Relaxed structures: Bi2O2Se

One point defect at a time was put into Bi2O2Se: Bi vacancy; H interstitial. The perfect cell has 25 atoms. Its lattice was held, and the atoms relaxed.

Bi2O2Se (I4/mmm), relaxed in rev-vdW-DF2 (CP2K):
{"group": "I4/mmm", "cell": {"a": 3.96, "c": 12.481}, "sites": [["Bi", "4e", 0, 0, 0.3534], ["O", "4d", 0, 0.5, 0.25], ["Se", "2a", 0, 0, 0]]}

A neutral Bi vacancy in Bi2O2Se (I4/mmm), 25-atom cell, relaxed in r2SCAN (VASP):
{"group": "I4", "cell": {"a": 8.712, "c": 12.29}, "sites": [["Bi", "2a", 0, 0, 0.5525], ["Bi", "8c", 0.0954, 0.7059, 0.046], ["Bi", "8c", 0.1099, 0.6984, 0.3496], ["O", "4b", 0, 0.5, 0.4444], ["O", "8c", 0.0928, 0.2029, 0.4483], ["O", "8c", 0.1097, 0.2141, 0.9578], ["Se", "2a", 0, 0, 0.1913], ["Se", "8c", 0.0971, 0.706, 0.7037]]}

A neutral Bi vacancy in Bi2O2Se (I4/mmm), 25-atom cell, relaxed in rev-vdW-DF2 (CP2K):
{"group": "I4", "cell": {"a": 8.855, "c": 12.481}, "sites": [["Bi", "2a", 0, 0, 0.5553], ["Bi", "8c", 0.095, 0.7056, 0.0461], ["Bi", "8c", 0.1101, 0.6995, 0.3496], ["O", "4b", 0, 0.5, 0.4445], ["O", "8c", 0.0927, 0.2028, 0.4493], ["O", "8c", 0.1083, 0.2108, 0.9558], ["Se", "2a", 0, 0, 0.1947], ["Se", "8c", 0.0952, 0.7055, 0.7031]]}

A neutral H interstitial in Bi2O2Se (I4/mmm), 25-atom cell, relaxed in r2SCAN (VASP):
26
Lattice="1.9481 -5.8442 -6.145 -1.9481 5.8442 -6.145 5.8442 1.9481 -6.145" pbc="T T T"
O 5.807 -0.005 -15.455
O 3.85 1.884 -15.395
Bi 5.744 1.939 -14.167
Se 3.909 -0.02 -12.298
Se 3.944 3.923 -12.263
Se 3.904 7.762 -12.276
Bi 1.763 -1.946 -10.641
Bi 5.866 -1.88 -10.633
Bi 5.786 1.9 -10.572
Bi 1.907 1.969 -10.558
Bi 1.857 5.865 -10.527
O 1.929 -0.012 -9.264
O 5.814 0.014 -9.296
O -0.05 1.926 -9.286
O 3.861 1.994 -9.269
O 1.901 3.901 -9.273
O 4.125 -1.959 -8.903
H 4.87 -1.904 -8.252
Bi 3.762 -4.088 -7.955
Bi -0.069 3.841 -8.043
Bi 3.848 3.956 -8.028
Bi 3.696 0.236 -7.913
Se 1.949 1.946 -6.231
Se 1.891 -2.006 -6.13
O 1.896 -0.036 -3.129
O 0.009 1.968 -3.119

A neutral H interstitial in Bi2O2Se (I4/mmm), 25-atom cell, relaxed in PBEsol (VASP):
26
Lattice="1.9371 -5.8114 -6.0742 -1.9371 5.8114 -6.0742 5.8114 1.9371 -6.0742" pbc="T T T"
O 5.771 0.001 -15.28
O 3.822 1.89 -15.224
Bi 5.733 1.922 -13.982
Se 3.866 -0.021 -12.179
Se 3.892 3.9 -12.144
Bi 1.791 -1.941 -10.517
Bi 5.827 -1.913 -10.515
Bi 5.766 1.896 -10.469
Bi 1.9 1.958 -10.448
Bi 1.854 5.822 -10.434
O 1.928 -0.018 -9.166
O 5.75 0.02 -9.17
O -0.047 1.915 -9.179
O 3.834 1.994 -9.173
O 1.888 3.882 -9.168
O 4.092 -1.945 -8.795
H 4.859 -1.912 -8.136
Bi -0.064 3.822 -7.923
Bi 3.832 3.935 -7.914
Bi 3.756 -4.073 -7.831
Bi 3.725 0.222 -7.822
Se 1.874 -1.974 -6.077
Se 5.787 1.919 -6.068
Se 1.911 1.96 -6.13
O 1.88 -0.041 -3.099
O 0.008 1.963 -3.09

A neutral H interstitial in Bi2O2Se (I4/mmm), 25-atom cell, relaxed in rev-vdW-DF2 (CP2K):
26
Lattice="1.98 -5.9399 -6.2404 -1.98 5.9399 -6.2404 5.9399 1.98 -6.2404" pbc="T T T"
O 5.898 0.003 -15.704
O 3.9 1.924 -15.645
Bi 5.85 1.963 -14.382
Se 3.959 -0.016 -12.513
Se 3.95 7.899 -12.475
Se 4.008 3.989 -12.449
Bi 1.816 -1.98 -10.805
Bi 5.951 -1.945 -10.8
Bi 5.884 1.938 -10.749
Bi 1.94 2.002 -10.725
Bi 1.882 5.952 -10.704
O 1.978 -0.019 -9.417
O 5.874 0.018 -9.425
O -0.054 1.952 -9.434
O 3.923 2.043 -9.424
O 1.923 3.963 -9.42
O 4.21 -1.988 -8.989
H 4.984 -1.951 -8.358
Bi -0.074 3.9 -8.157
Bi 3.82 -4.165 -8.062
Bi 3.91 4.03 -8.146
Bi 3.796 0.239 -8.044
Se 1.97 1.998 -6.308
Se 1.911 -2.033 -6.235
O 1.914 -0.048 -3.182
O 0.014 2.011 -3.18
